In2Al5BN8 (P3m1)

The starting structure is that of AlN (P6_3mc), with 1/4 of the Al replaced by In and 1/8 of the Al replaced by B in one ordered arrangement.

VASP relaxed the cell in PBE, with PBE PAW potentials (B, N, Al, In_d), a 520 eV cutoff, Gaussian smearing of 0.02 eV. That geometry also served for the hybrid HSE06@PBE (GPAW). A copy was also relaxed with the machine-learned potential PET-MAD-S 1.6.

Computing times, on virtual CPUs of a shared server
Method | k-points | One run
PBE (VASP) | 10×10×1 | not given
HSE06@PBE (GPAW) | 5×5×1 | 2.7 min on 4 CPUs
PET-MAD-S 1.6 | n/a | under 1 s on 1 CPU
One run is the wall time to compute the 16-atom cell from scratch, at fixed geometry with those k-points, plus any analysis of its bands, orbitals and charges, which differs between methods.

A machine-learned potential finds that this structure, once disturbed, distorts and gains at least 94 meV per atom.

Property | Method and value
Band gap (eV) | PBE gives 0.91, HSE06@PBE gives 2.06
Formation energy (eV/atom) | PBE gives −0.761, PET-MAD-S 1.6 gives −0.980
Volume per atom (Å³) | PBE gives 11.35, PET-MAD-S 1.6 gives 11.11
Harmonic-mean electron mass (m_e) | PBE gives 0.286
Harmonic-mean hole mass (m_e) | PBE gives 0.75

In PBE the gap is direct; the valence edge is mainly N p; the conduction edge is mainly N s and N p.

At 0 K, PET-MAD-S 1.6 finds it unstable against strain.

The crystal is trigonal (P3m1). Its primitive cell in extended XYZ format, in Å:
16
Lattice="3.1784 0 0 -1.5892 2.7525 0 0 0 20.7497" pbc="T T T"
B 0 0 2.926
N 0 0 4.421
N 1.589 0.918 2.425
N 0 0 9.358
N 1.589 0.918 6.874
N 0 0 15.019
N 1.589 0.918 12.531
N 0 0 20.003
N 1.589 0.918 17.523
Al 1.589 0.918 4.981
Al 0 0 7.491
Al 0 0 13.127
Al 1.589 0.918 15.634
Al 0 0 18.135
In 1.589 0.918 10.338
In 1.589 0.918 0.231